Relaxed structures: ScZrCu4Ga2

One point defect at a time was put into ScZrCu4Ga2: Cu vacancy (next to 4 Cu, 3 Ga, 3 Sc and 1 Zr); Sc-on-Ga antisite. The perfect cell has 32 atoms. Its lattice was held, and the atoms relaxed.

ScZrCu4Ga2 (P-6m2), relaxed in PBEsol:
{"group": "P-6m2", "cell": {"a": 4.16, "c": 7.928}, "sites": [["Cu", "2g", 0, 0, 0.3374], ["Cu", "2i", "2/3", "1/3", 0.1603], ["Ga", "2h", "1/3", "2/3", 0.2612], ["Sc", "1a", 0, 0, 0], ["Zr", "1f", "2/3", "1/3", 0.5]]}

A neutral Cu vacancy (next to 4 Cu, 3 Ga, 3 Sc and 1 Zr) in ScZrCu4Ga2 (P-6m2), 32-atom cell, relaxed in r2SCAN:
{"group": "P3m1", "cell": {"a": 8.357, "c": 8.003}, "sites": [["Cu", "1a", 0, 0, 0.8085], ["Cu", "1c", "2/3", "1/3", 0.3399], ["Cu", "1c", "2/3", "1/3", 0.6668], ["Cu", "3d", 0.0028, 0.5014, 0.1596], ["Cu", "3d", 0.0046, 0.5023, 0.8421], ["Cu", "3d", 0.1662, 0.3324, 0.6624], ["Cu", "3d", 0.1696, 0.3392, 0.3388], ["Ga", "1b", "1/3", "2/3", 0.2547], ["Ga", "1b", "1/3", "2/3", 0.7461], ["Ga", "3d", 0.3334, 0.1667, 0.2617], ["Ga", "3d", 0.3336, 0.1668, 0.746], ["Sc", "1c", "2/3", "1/3", 0.0038], ["Sc", "3d", 0.1563, 0.3127, 0.0053], ["Zr", "1a", 0, 0, 0.4686], ["Zr", "3d", 0.0004, 0.5002, 0.5011]]}

A neutral Cu vacancy (next to 4 Cu, 3 Ga, 3 Sc and 1 Zr) in ScZrCu4Ga2 (P-6m2), 32-atom cell, relaxed in PBEsol:
{"group": "P3m1", "cell": {"a": 8.319, "c": 7.928}, "sites": [["Cu", "1a", 0, 0, 0.8095], ["Cu", "1c", "2/3", "1/3", 0.3395], ["Cu", "1c", "2/3", "1/3", 0.665], ["Cu", "3d", 0.0021, 0.501, 0.1599], ["Cu", "3d", 0.0045, 0.5023, 0.8425], ["Cu", "3d", 0.1662, 0.3323, 0.6624], ["Cu", "3d", 0.1698, 0.3396, 0.3397], ["Ga", "1b", "1/3", "2/3", 0.2514], ["Ga", "1b", "1/3", "2/3", 0.7474], ["Ga", "3d", 0.3322, 0.1661, 0.2606], ["Ga", "3d", 0.3343, 0.1671, 0.746], ["Sc", "1c", "2/3", "1/3", 0.003], ["Sc", "3d", 0.1564, 0.3127, 0.0056], ["Zr", "1a", 0, 0, 0.4699], ["Zr", "3d", 0.0006, 0.5003, 0.5012]]}

A neutral Sc-on-Ga antisite in ScZrCu4Ga2 (P-6m2), 32-atom cell, relaxed in r2SCAN:
{"group": "P3m1", "cell": {"a": 8.357, "c": 8.003}, "sites": [["Cu", "1b", "1/3", "2/3", 0.3338], ["Cu", "1b", "1/3", "2/3", 0.6619], ["Cu", "1c", "2/3", "1/3", 0.1689], ["Cu", "1c", "2/3", "1/3", 0.838], ["Cu", "3d", 0.1636, 0.3272, 0.8464], ["Cu", "3d", 0.173, 0.3461, 0.1629], ["Cu", "3d", 0.3309, 0.1655, 0.6606], ["Cu", "3d", 0.3349, 0.1675, 0.3369], ["Ga", "1a", 0, 0, 0.7459], ["Ga", "3d", 0.0013, 0.5006, 0.7408], ["Ga", "3d", 0.5006, 0.0012, 0.2641], ["Sc", "1a", 0, 0, 0.2167], ["Sc", "1b", "1/3", "2/3", 0.9929], ["Sc", "3d", 0.3493, 0.1746, 0.9961], ["Zr", "1c", "2/3", "1/3", 0.5062], ["Zr", "3d", 0.1679, 0.3357, 0.5041]]}

A neutral Sc-on-Ga antisite in ScZrCu4Ga2 (P-6m2), 32-atom cell, relaxed in PBEsol:
{"group": "P3m1", "cell": {"a": 8.319, "c": 7.928}, "sites": [["Cu", "1b", "1/3", "2/3", 0.3342], ["Cu", "1b", "1/3", "2/3", 0.6616], ["Cu", "1c", "2/3", "1/3", 0.168], ["Cu", "1c", "2/3", "1/3", 0.839], ["Cu", "3d", 0.1636, 0.3272, 0.8458], ["Cu", "3d", 0.1726, 0.3452, 0.1622], ["Cu", "3d", 0.3311, 0.1656, 0.6605], ["Cu", "3d", 0.3353, 0.1676, 0.3375], ["Ga", "1a", 0, 0, 0.7439], ["Ga", "3d", 0.0012, 0.5006, 0.7415], ["Ga", "3d", 0.5006, 0.0012, 0.2631], ["Sc", "1a", 0, 0, 0.2207], ["Sc", "1b", "1/3", "2/3", 0.9933], ["Sc", "3d", 0.3479, 0.1739, 0.9966], ["Zr", "1c", "2/3", "1/3", 0.5062], ["Zr", "3d", 0.1679, 0.3358, 0.5037]]}
